Hexagonal Er3Co13C2 from first principles

The starting structure is that of Y3Co13B2 (P6/mmm), with Y replaced by Er, and B replaced by C.

Method
VASP relaxed the atoms and the lattice in PBE, with PBE PAW potentials (C, Co, Er_3), a 520 eV cutoff, Gaussian smearing of 0.1 eV and 6×6×3 k-points along the computed cell's own vectors. The spins are collinear and spin–orbit coupling is left out, so no moment has an orbital part. An atom's moment is the part within a sphere round it, so the atoms' moments needn't add up to the cell's. In a test, such moments on V to Ni lay typically 0.2 to 0.4 μB from measured ordered moments.

Computing times, on virtual CPUs of a shared Intel Xeon server
Method | k-points | Work | Runs | Total CPU time
PBE (VASP) | 6×6×3 | 1 cell of 18 atoms, relaxed | 4 | 3.4 h
A total includes any relaxation, mostly from another method's geometry, and further runs for band edges, spin states, other properties or references, whose cells and meshes can differ.

The 4f electrons of Er are frozen in the core, as in Er³⁺, so no computed moment includes theirs. By Hund's rules the free ion has 9 μB, from spin and orbit together, and a crystal's field can lower that. The PBE formation energy is against the pure elements, each relaxed by the same method, and has no fitted corrections. In a test on known compounds, such values lay typically 0.05 eV per atom from measured enthalpies, and over 0.18 in one case of ten. It doesn't show whether the crystal is stable against other compounds.

Structure
The crystal is hexagonal, P6/mmm (No. 191), with a = 4.950 Å, c = 10.585 Å. These and the sites are of the conventional cell, and the computed one has 18 atoms.

Element | Site | Position | Spin moment in PBE, without the 4f electrons of Er (μB)
C | 2c | 1/3, 2/3, 0 | −0.01
Co | 6i | 0, 1/2, 0.1255 | 0.46
Co | 4h | 1/3, 2/3, 0.3162 | 1.56
Co | 3g | 0, 1/2, 1/2 | 1.54
Er | 2e | 0, 0, 0.3190 | −0.26
Er | 1a | 0, 0, 0 | −0.14

Results
Net spin moment of the 18-atom cell, without the 4f electrons of Er: PBE gives 12.73 μB
Formation energy: PBE gives −0.160 eV/atom
Volume: PBE gives 12.48 Å³ per atom

In PBE the state given has parallel spins, and no gap or one of under 0.1 eV. Its spins started with sizes of 2.5 μB on Co. The crystal was first relaxed from a start with parallel spins, and two other patterns of signs were then tried at that geometry. Both ended with much the same moments as the first. An order that wasn't tried may lie lower. The relaxation kept the symmetry of the atoms and their starting spins. Any distortions of under 0.02 Å were then averaged out.